Relaxed structures: AgCu5Sb2

Biaxial strain was applied to AgCu5Sb2 in the (001) plane. Positive strain is tensile. Indices refer to the conventional cell of the ordered crystal (Amm2). The atoms and the rest of the lattice relaxed, so that the only stress is the imposed one.

AgCu5Sb2 (Amm2), -2% biaxial strain in the (001) plane, relaxed in PBE (VASP):
{"group": "Amm2", "cell": {"a": 4.123, "b": 5.604, "c": 11.186}, "sites": [["Ag", "2a", 0, 0, 0.8707], ["Cu", "2b", 0.5, 0, 0.1177], ["Cu", "4d", 0, 0.2472, 0.0789], ["Cu", "4e", 0.5, 0.2252, 0.4363], ["Sb", "2a", 0, 0, 0.3122], ["Sb", "2b", 0.5, 0, 0.669]]}

AgCu5Sb2 (Amm2), -1% biaxial strain in the (001) plane, relaxed in PBE (VASP):
{"group": "Amm2", "cell": {"a": 4.165, "b": 5.661, "c": 11.001}, "sites": [["Ag", "2a", 0, 0, 0.8701], ["Cu", "2b", 0.5, 0, 0.1173], ["Cu", "4d", 0, 0.2456, 0.0808], ["Cu", "4e", 0.5, 0.2251, 0.4346], ["Sb", "2a", 0, 0, 0.3135], ["Sb", "2b", 0.5, 0, 0.6681]]}

AgCu5Sb2 (Amm2), +1% biaxial strain in the (001) plane, relaxed in PBE (VASP):
{"group": "Amm2", "cell": {"a": 4.249, "b": 5.775, "c": 10.624}, "sites": [["Ag", "2a", 0, 0, 0.8659], ["Cu", "2b", 0.5, 0, 0.1199], ["Cu", "4d", 0, 0.2407, 0.0834], ["Cu", "4e", 0.5, 0.2274, 0.4319], ["Sb", "2a", 0, 0, 0.3177], ["Sb", "2b", 0.5, 0, 0.6658]]}

AgCu5Sb2 (Amm2), +2% biaxial strain in the (001) plane, relaxed in PBE (VASP):
{"group": "Amm2", "cell": {"a": 4.291, "b": 5.832, "c": 10.423}, "sites": [["Ag", "2a", 0, 0, 0.8622], ["Cu", "2b", 0.5, 0, 0.1236], ["Cu", "4d", 0, 0.2372, 0.0841], ["Cu", "4e", 0.5, 0.2311, 0.4304], ["Sb", "2a", 0, 0, 0.321], ["Sb", "2b", 0.5, 0, 0.6643]]}

AgCu5Sb2 (Amm2), +2% biaxial strain in the (001) plane, other dimensions held, relaxed in PBE (VASP):
{"group": "Amm2", "cell": {"a": 4.291, "b": 5.832, "c": 10.818}, "sites": [["Ag", "2a", 0, 0, 0.8694], ["Cu", "2b", 0.5, 0, 0.1136], ["Cu", "4d", 0, 0.2392, 0.0847], ["Cu", "4e", 0.5, 0.2234, 0.4327], ["Sb", "2a", 0, 0, 0.3172], ["Sb", "2b", 0.5, 0, 0.6649]]}
